Orthorhombic TiNb5C2As2 from first principles

This crystal was modelled from Nb3CAs (Cmcm) by replacing 16.7% of the Nb by Ti in an ordered pattern.

Method
The geometry is from r2SCAN (VASP, 520 eV cutoff) under symmetry constraints. Values from PBEsol (GPAW) and the machine-learned potential PET-MAD-S 1.6 follow a separate relaxation.

Computing times, on virtual CPUs of a shared Intel Xeon server
Method | k-points | One run
r2SCAN (VASP) | 10×10×4 | not given
r2SCAN (GPAW) | 10×10×4 | 5.2 min on 8 CPUs
PBEsol (GPAW) | 10×10×4 | 2.3 min on 8 CPUs
mBEEF (VASP) | 10×10×4 | not given
PET-MAD-S 1.6 | n/a | under 1 s on 1 CPU
PBEsol+DMFT (w2dynamics) | 10×10×4 | not given
One run is the wall time to compute the 10-atom cell from scratch, at fixed geometry with those k-points, plus any analysis of its bands, orbitals and charges, which differs between methods. DMFT's k-points and times are for primitive cells, which can have fewer atoms, and one run covers its bands and all the iterations of its loop.

The formation energy's elemental references include diamond-cubic C. The density of states is a broadened average over interpolated bands, and can be 20% or more from the value at the Fermi level itself.

Structure
data_TiNb5C2As2
_symmetry_space_group_name_H-M 'Amm2'
_symmetry_Int_Tables_number 38
_cell_length_a 8.152
_cell_length_b 3.348
_cell_length_c 10.716
_cell_angle_alpha 90
_cell_angle_beta 90
_cell_angle_gamma 90
loop_
_atom_site_label
_atom_site_fract_x
_atom_site_fract_y
_atom_site_fract_z
C1 0.2547 0 0.0004
As1 0.5 0 0.7374
As2 0 0 0.2587
Ti1 0.5 0 0.0546
Nb1 0 0 0.9468
Nb2 0.3062 0 0.3699
Nb3 0.1948 0 0.6309

Stability
At 0 K, PET-MAD-S 1.6 finds no imaginary vibration in a supercell of 80 atoms. Its r2SCAN energy of mixing from Nb3CAs and Ti3CAs in the Cmcm structure is −27 meV/atom.

Properties
Property | r2SCAN | PBEsol | PET-MAD-S 1.6
Formation energy (eV/atom) | −0.788 | −0.756 | −0.779
Volume per atom (Å³) | 14.62 | 14.27 | 14.59
Bulk modulus (GPa) | n/a | n/a | 176
Density of states within 0.4 eV of E_F (states/eV per atom) | 0.48 | 0.51 | n/a

It has no band gap in r2SCAN, and the states at the Fermi level are mainly Nb d. Dynamical mean-field theory (PBEsol+DMFT in w2dynamics; U = 3 eV and J = 0.48 eV on Nb d; U = 3.7 eV and J = 0.57 eV on Ti d; a static U of 2 eV on As p) describes the paramagnet at 600 K. Such results depend on U and J, and some true Mott insulators stay metals. The paramagnet is a Fermi liquid. It has a mass enhancement of 1.1 and no large unscreened d moment.